Relaxed structures: Ge2STe

The amount of N in Ge2STe was varied, by putting it in place of one S atom in cells of 28 and 16 atoms. In each cell the atoms and the lattice relaxed.

N substituting for S in Ge2STe (R3m), 14.3% N, relaxed in rev-vdW-DF2 (VASP):
{"group": "R3", "cell": {"a": 10.512, "c": 20.643}, "sites": [["Ge", "3a", 0, 0, 0.3442], ["Ge", "3a", 0, 0, 0.8704], ["Ge", "9b", 0.0422, 0.1937, 0.5365], ["Ge", "9b", 0.0425, 0.2367, 0.0156], ["Ge", "9b", 0.1433, 0.7104, 0.3549], ["Ge", "9b", 0.1512, 0.7213, 0.8697], ["N", "3a", 0, 0, 0.5691], ["S", "9b", 0.0502, 0.2313, 0.2616], ["S", "9b", 0.136, 0.7056, 0.5948], ["Te", "3a", 0, 0, 0.0932], ["Te", "9b", 0.0455, 0.239, 0.7654], ["Te", "9b", 0.1414, 0.7151, 0.0934]]}

N substituting for S in Ge2STe (R3m), 25% N, relaxed in rev-vdW-DF2 (VASP):
{"group": "R3m", "cell": {"a": 7.973, "c": 20.444}, "sites": [["Ge", "3a", 0, 0, 0.5039], ["Ge", "3a", 0, 0, 0.9846], ["Ge", "9b", 0.0216, 0.5108, 0.5097], ["Ge", "9b", 0.0687, 0.5343, 0.9877], ["N", "3a", 0, 0, 0.2869], ["S", "9b", 0.1776, 0.3552, 0.5913], ["Te", "3a", 0, 0, 0.7606], ["Te", "9b", 0.0015, 0.5008, 0.7606]]}
